Relaxed structures: SrRhPF

In SrRhPF, one P atom in 8 was replaced by S or Sb. All runs used one cell of 32 atoms, in which the atoms and the lattice relaxed.

S substituting for P in SrRhPF (P4/nmm), 1 in 8, relaxed in r2SCAN:
{"group": "I4mm", "cell": {"a": 7.994, "c": 17.533}, "sites": [["F", "8d", 0, 0.252, 0.7515], ["F", "8d", 0, 0.2554, 0.2473], ["P", "2a", 0, 0, 0.9283], ["P", "4b", 0, 0.5, 0.4361], ["P", "8c", 0.2497, 0.2497, 0.5718], ["Rh", "8d", 0, 0.2459, 0.0001], ["Rh", "8d", 0, 0.254, 0.5054], ["S", "2a", 0, 0, 0.3948], ["Sr", "2a", 0, 0, 0.17], ["Sr", "2a", 0, 0, 0.6724], ["Sr", "4b", 0, 0.5, 0.1652], ["Sr", "8c", 0.2462, 0.2462, 0.3319]]}

S substituting for P in SrRhPF (P4/nmm), 1 in 8, relaxed in PBEsol:
{"group": "I4mm", "cell": {"a": 7.948, "c": 17.223}, "sites": [["F", "8d", 0, 0.252, 0.7513], ["F", "8d", 0, 0.2534, 0.2487], ["P", "2a", 0, 0, 0.9269], ["P", "4b", 0, 0.5, 0.4335], ["P", "8c", 0.2494, 0.2494, 0.5724], ["Rh", "8d", 0, 0.2467, 0.0002], ["Rh", "8d", 0, 0.2508, 0.5027], ["S", "2a", 0, 0, 0.4033], ["Sr", "2a", 0, 0, 0.1689], ["Sr", "2a", 0, 0, 0.6714], ["Sr", "4b", 0, 0.5, 0.1651], ["Sr", "8c", 0.2471, 0.2471, 0.3327]]}

S substituting for P in SrRhPF (P4/nmm), 1 in 8, relaxed in r2SCAN+SOC:
{"group": "I4mm", "cell": {"a": 7.989, "c": 17.557}, "sites": [["F", "8d", 0, 0.252, 0.7515], ["F", "8d", 0, 0.2556, 0.2472], ["P", "2a", 0, 0, 0.9281], ["P", "4b", 0, 0.5, 0.4362], ["P", "8c", 0.2498, 0.2498, 0.5719], ["Rh", "8d", 0, 0.246, 0.0002], ["Rh", "8d", 0, 0.2535, 0.5056], ["S", "2a", 0, 0, 0.3941], ["Sr", "2a", 0, 0, 0.1701], ["Sr", "2a", 0, 0, 0.6725], ["Sr", "4b", 0, 0.5, 0.1651], ["Sr", "8c", 0.2462, 0.2462, 0.3318]]}

Sb substituting for P in SrRhPF (P4/nmm), 1 in 8, relaxed in r2SCAN:
{"group": "I4mm", "cell": {"a": 8.153, "c": 17.253}, "sites": [["F", "8d", 0, 0.2481, 0.7479], ["F", "8d", 0, 0.2532, 0.2502], ["P", "2a", 0, 0, 0.929], ["P", "4b", 0, 0.5, 0.4323], ["P", "8c", 0.2485, 0.2485, 0.07], ["Rh", "8d", 0, 0.2448, 0.0003], ["Rh", "8d", 0, 0.2634, 0.5055], ["Sb", "2a", 0, 0, 0.419], ["Sr", "2a", 0, 0, 0.1704], ["Sr", "2a", 0, 0, 0.6649], ["Sr", "4b", 0, 0.5, 0.1678], ["Sr", "8c", 0.2444, 0.2444, 0.8303]]}

Sb substituting for P in SrRhPF (P4/nmm), 1 in 8, relaxed in PBEsol:
{"group": "I4mm", "cell": {"a": 8.075, "c": 17.126}, "sites": [["F", "8d", 0, 0.2483, 0.7478], ["F", "8d", 0, 0.2538, 0.2502], ["P", "2a", 0, 0, 0.9274], ["P", "4b", 0, 0.5, 0.4316], ["P", "8c", 0.2484, 0.2484, 0.0713], ["Rh", "8d", 0, 0.2453, 0.0005], ["Rh", "8d", 0, 0.2608, 0.5054], ["Sb", "2a", 0, 0, 0.4152], ["Sr", "2a", 0, 0, 0.171], ["Sr", "2a", 0, 0, 0.6649], ["Sr", "4b", 0, 0.5, 0.1673], ["Sr", "8c", 0.2439, 0.2439, 0.8307]]}

Sb substituting for P in SrRhPF (P4/nmm), 1 in 8, relaxed in r2SCAN+SOC:
{"group": "I4mm", "cell": {"a": 8.153, "c": 17.254}, "sites": [["F", "8d", 0, 0.2481, 0.7479], ["F", "8d", 0, 0.2532, 0.2501], ["P", "2a", 0, 0, 0.929], ["P", "4b", 0, 0.5, 0.4322], ["P", "8c", 0.2486, 0.2486, 0.07], ["Rh", "8d", 0, 0.2446, 0.0003], ["Rh", "8d", 0, 0.2637, 0.5055], ["Sb", "2a", 0, 0, 0.419], ["Sr", "2a", 0, 0, 0.1704], ["Sr", "2a", 0, 0, 0.6649], ["Sr", "4b", 0, 0.5, 0.1679], ["Sr", "8c", 0.2444, 0.2444, 0.8303]]}
